Relaxed structures: NbS2Cl2

One point defect at a time was put into NbS2Cl2: Nb vacancy; Li interstitial. The perfect cell has 30 atoms. Its lattice was held, and the atoms relaxed.

NbS2Cl2 (C2/m), relaxed in PBE+D3(BJ) (VASP):
{"group": "C2/m", "cell": {"a": 6.212, "b": 11.074, "c": 6.609, "beta": 110.88}, "sites": [["Cl", "8j", 0.2231, 0.2071, 0.767], ["Nb", "4g", 0, 0.1297, 0], ["S", "4i", 0.1526, 0.5, 0.8582], ["S", "4i", 0.1526, 0, 0.3284]]}

A neutral Nb vacancy in NbS2Cl2 (C2/m), 30-atom cell, spin-polarized, relaxed in PBE+D3(BJ) (VASP):
{"group": "C2", "cell": {"a": 12.441, "b": 11.074, "c": 10.561, "beta": 118.85}, "sites": [["Cl", "4c", 0.004, 0.4512, 0.771], ["Cl", "4c", 0.0049, 0.8854, 0.2602], ["Cl", "4c", 0.1653, 0.3696, 0.5622], ["Cl", "4c", 0.1706, 0.3684, 0.101], ["Cl", "4c", 0.1734, 0.9664, 0.1135], ["Cl", "4c", 0.1785, 0.9682, 0.5802], ["Nb", "2a", 0, 0.5117, 0], ["Nb", "4c", 0.1671, 0.0315, 0.3325], ["Nb", "4c", 0.1696, 0.2976, 0.3358], ["S", "4c", 0.0067, 0.1639, 0.153], ["S", "4c", 0.0115, 0.1682, 0.3465], ["S", "4c", 0.1282, 0.6726, 0.163], ["S", "4c", 0.1283, 0.6701, 0.9786], ["S", "4c", 0.1701, 0.6656, 0.4809], ["S", "4c", 0.1706, 0.6672, 0.6718]]}

A neutral Li interstitial in NbS2Cl2 (C2/m), 30-atom cell, spin-polarized, relaxed in PBE+D3(BJ) (VASP):
{"group": "C2", "cell": {"a": 12.441, "b": 11.074, "c": 10.561, "beta": 118.85}, "sites": [["Cl", "4c", 0.003, 0.5429, 0.2739], ["Cl", "4c", 0.0037, 0.1237, 0.2713], ["Cl", "4c", 0.1627, 0.039, 0.0627], ["Cl", "4c", 0.1634, 0.626, 0.0573], ["Cl", "4c", 0.17, 0.6269, 0.6061], ["Cl", "4c", 0.1702, 0.0425, 0.6073], ["Li", "2a", 0, 0.1846, 0], ["Nb", "2b", 0, 0.2059, 0.5], ["Nb", "2b", 0, 0.4628, 0.5], ["Nb", "4c", 0.167, 0.7053, 0.8313], ["Nb", "4c", 0.1682, 0.9627, 0.8326], ["S", "4c", 0.0039, 0.8346, 0.6478], ["S", "4c", 0.0073, 0.8338, 0.8402], ["S", "4c", 0.1599, 0.334, 0.49], ["S", "4c", 0.1626, 0.3339, 0.6875], ["S", "4c", 0.1699, 0.3334, 0.9773], ["S", "4c", 0.1733, 0.3344, 0.1815]]}
